Crystal record: Cs3MnCo2F9 (P63/mmc)

The starting structure is that of RbCoF3 (P63/mmc), with the Co on one of its sites replaced by Mn, and Rb replaced by Cs.

Method
VASP relaxed the atoms and the lattice in PBE+U, with PBE PAW potentials (F, Mn_pv, Co, Cs_sv), a 520 eV cutoff, Gaussian smearing of 0.05 eV, U = 3.9 eV on Mn d, U = 3.32 eV on Co d and 4×4×2 k-points along the computed cell's own vectors. r2SCAN was run once at that geometry, with no U, from the same starting spins. The spins are collinear and spin–orbit coupling is left out, so no moment has an orbital part. An atom's moment is the part within a sphere round it, so the atoms' moments needn't add up to the cell's. In a test, such moments on V to Ni lay typically 0.2 to 0.4 μB from measured ordered moments. In a test, a search of spin orders like the one below ended with antiparallel spins for three in four known antiferromagnets, and with parallel ones for seven in eight ferromagnets.

Computing times, on virtual CPUs of a shared Intel Xeon server
Method | k-points | Work | Runs | Total CPU time
PBE+U (VASP) | 4×4×2 | 1 cell of 30 atoms, relaxed | 6 | 5.5 h
r2SCAN (VASP) | 4×4×2 | 1 cell of 30 atoms, fixed geometry | 1 | 2.1 h
A total includes any relaxation, mostly from another method's geometry, and further runs for band edges, spin states, other properties or references, whose cells and meshes can differ.

The PBE+U formation energy is against the pure elements, each relaxed by the same method but with no U on Mn or Co. It includes the fitted corrections of Wang et al. (2021) that the Materials Project uses: −0.462 eV for each F, −1.668 eV for each Mn and −1.638 eV for each Co. In a test on known compounds, such values lay typically 0.05 eV per atom from measured enthalpies, and over 0.18 in one case of ten. It doesn't show whether the crystal is stable against other compounds.

Structure
The crystal is hexagonal (P63/mmc). Its 30-atom cell in extended XYZ format, in Å:
30
Lattice="6.2368 0 0 -3.1184 5.4012 0 0 0 15.0295" pbc="T T T"
F 1.793 2.566 3.757
F 0 5.131 11.272
F -1.538 4.489 13.814
F 4.657 0.912 6.3
F 1.58 0.912 1.215
F 1.538 4.489 13.814
F 1.538 4.489 8.73
F -1.538 4.489 8.73
F 3.118 3.576 6.3
F 1.325 2.836 11.272
F 3.118 3.576 1.215
F 0 1.825 13.814
F 4.444 2.566 3.757
F -1.325 2.836 11.272
F 1.58 0.912 6.3
F 3.118 0.27 3.757
F 4.657 0.912 1.215
F 0 1.825 8.73
Mn 0 0 7.515
Mn 0 0 0
Co 3.118 1.8 2.307
Co 0 3.601 9.822
Co 0 3.601 12.722
Co 3.118 1.8 5.207
Cs 0 0 3.757
Cs 0 3.601 6.042
Cs 3.118 1.8 13.557
Cs 0 3.601 1.473
Cs 3.118 1.8 8.988
Cs 0 0 11.272

Spin moments in μB, in the same order of atoms:
PBE+U: 0.00 0.00 0.01 −0.01 0.01 0.01 −0.01 −0.01 −0.01 0.00 0.01 0.01 0.00 0.00 −0.01 0.00 0.01 −0.01 4.66 −4.66 2.78 −2.78 2.78 −2.78 0.00 0.00 0.00 0.00 0.00 0.00
r2SCAN: 0.00 0.00 0.01 −0.01 0.01 0.01 −0.01 −0.01 −0.01 0.00 0.01 0.01 0.00 0.00 −0.01 0.00 0.01 −0.01 4.60 −4.60 2.72 −2.72 2.72 −2.72 0.00 0.00 0.00 0.00 0.00 0.00

Results
Property | Method and value
Net spin moment of the 30-atom cell | PBE+U gives 0.00 μB, r2SCAN gives 0.00 μB
Formation energy | PBE+U gives −2.761 eV/atom
Volume | PBE+U gives 16.88 Å³ per atom

In PBE+U the state given has antiparallel spins that cancel, and a gap at the computed k-points. Its spins started with sizes of 5 μB on Mn and 4 μB on Co. The crystal was first relaxed from a start with parallel spins, and two other patterns of signs were then tried at that geometry. The lower lay 18 meV per atom of Co or Mn below the first state, so it was relaxed in its turn and is the one given. The first had parallel spins, with a net moment of 22.00 μB for this cell. An order that wasn't tried may lie lower. The relaxation kept the symmetry of the atoms and their starting spins. Any distortions of under 0.02 Å were then averaged out.